Tetragonal GaInB2As4 from first principles

GaInB2As4 was modelled from ScInAl2N4 (P4/mmm; itself made from ScN by substitution) by replacing N by As, then replacing Sc by Ga, then replacing Al by B.

How was it computed?
We optimised the atoms and lattice with plane-wave r2SCAN in VASP, keeping the symmetry. For comparison we relaxed it with PBEsol (Quantum ESPRESSO) and the machine-learned potential PET-OMAD-S.

Computing times, on virtual CPUs of a shared server
Method | k-points | One run
r2SCAN (VASP) | 9×9×3 | not given
r2SCAN (GPAW) | 9×9×3 | 50 s on 8 CPUs
PBEsol (Quantum ESPRESSO) | 9×9×3 | not given
LAK (VASP) | 9×9×3 | not given
PET-OMAD-S | n/a | under 1 s on 1 CPU
One run is the wall time to compute the 8-atom cell from scratch, at fixed geometry with those k-points, plus any analysis of its bands, orbitals and charges, which differs between methods.

A machine-learned potential finds that this structure, once disturbed, distorts and gains at least 593 meV per atom. The density of states is a broadened average over interpolated bands, and can be 20% or more from the value at the Fermi level itself.

Where are the atoms?
The crystal is tetragonal (P4/mmm). Its primitive cell in POSCAR format:
GaInB2As4
1.0
3.6788 0 0
0 3.6788 0
0 0 10.3079
As B Ga In
4 2 1 1
Direct
0 0 0.2615
0.5 0.5 0.5
0 0 0.7385
0.5 0.5 0
0.5 0.5 0.2625
0.5 0.5 0.7375
0 0 0.5
0 0 0

What does the calculation predict?
Method | Formation energy (eV/atom) | Volume per atom (Å³) | Density of states at E_F (states/eV per atom)
r2SCAN | 0.771 | 17.44 | 0.49
PBEsol | 0.742 | 17.04 | 0.49
PET-OMAD-S | 0.726 | 16.98 | n/a

It has no band gap in r2SCAN.

What is known of its stability?
At 0 K, PET-OMAD-S finds it unstable, with imaginary vibration at the zone centre (down to 245i cm⁻¹). In r2SCAN it is unstable against its elements.